Crystal record: HgMn3SeTe3 (P3m1)

This crystal was modelled from HgZn3SeTe3 (P3m1; itself made from ZnTe by substitution) by replacing Zn by Mn.

Method
The DFT code relaxed the cell in r2SCAN, with the DFT code's soft PAW datasets, plane waves to 500 eV, Gaussian smearing of 0.1 eV. A copy was also relaxed with the hybrid HSE06 and PBEsol.

Computing times, on virtual CPUs of a shared AMD EPYC server
Method | k-points | One run
r2SCAN | 9×9×3 | 3.4 min on 1 CPU
PBEsol | 9×9×3 | 1.9 min on 1 CPU
r2SCAN (second run) | 9×9×3 | 2.1 min on 2 CPUs
HSE06 | 4×4×1 | 98 s on 2 CPUs
PBEsol+DMFT (w2dynamics) | 8×8×2 | not given
One run is the wall time to compute the 8-atom cell from scratch, at fixed geometry with those k-points, plus any analysis of its bands, orbitals and charges, which differs between methods. Semilocal runs correct the energies, forces and stresses of HSE06 for a coarse k-mesh, and a single run's time leaves them out. DMFT's k-points and times are for primitive cells, which can have fewer atoms, and one run covers its bands and all the iterations of its loop.

Spin-orbit coupling is left out of the properties listed below, though the crystal holds Hg and Te. The formation energy's elemental references include antiferromagnetic fcc Mn. The HSE06 k-mesh is coarse, which can put its gap about 0.05 eV off. Bulk HgMn3SeTe3 was computed with parallel spins. At its relaxed geometry under PBEsol, the lower of two antiparallel starts ends about 180 meV per magnetic atom lower, so the moment, gap and stability given are not the ground state's.

Structure
The crystal is trigonal (P3m1). Its primitive cell in POSCAR format:
HgMn3SeTe3
1.0
4.4747 0 0
-2.2373 3.8752 0
0 0 14.4651
Mn Se Te Hg
3 1 3 1
Direct
0.3333 0.6667 0.9845
0.6667 0.3333 0.2407
0.6667 0.3333 0.766
0.6667 0.3333 0.9424
0.3333 0.6667 0.1766
0.6667 0.3333 0.4305
0.3333 0.6667 0.7026
0.3333 0.6667 0.5067

Properties
Method | Band gap (eV) | Formation energy (eV/atom) | Spin moment per atom (μB) | Volume per atom (Å³)
r2SCAN | 0.40 | −0.529 | 1.88 | 31.35
HSE06 | 0.94 | −0.663 | 1.88 | 31.81
PBEsol | 0.00 | 0.015 | 1.85 | 29.74

In r2SCAN the valence edge is mainly Te p; the conduction edge is mainly Mn s and Hg s. Dynamical mean-field theory (PBEsol+DMFT in w2dynamics; U = 6 eV and J = 0.76 eV on Mn d; a static U of 3 eV on Se p and 2 eV on Te p) describes the paramagnet at 600 K. Such results depend on U and J, and a gap is typically 0.6 eV off. The paramagnet is an insulator, whose gap is set by a wide band with few states. It has a gap of about 0.9 eV and unscreened d moments of up to 4.8 μB.

Stability
At 0 K, r2SCAN finds no imaginary vibration at the zone centre.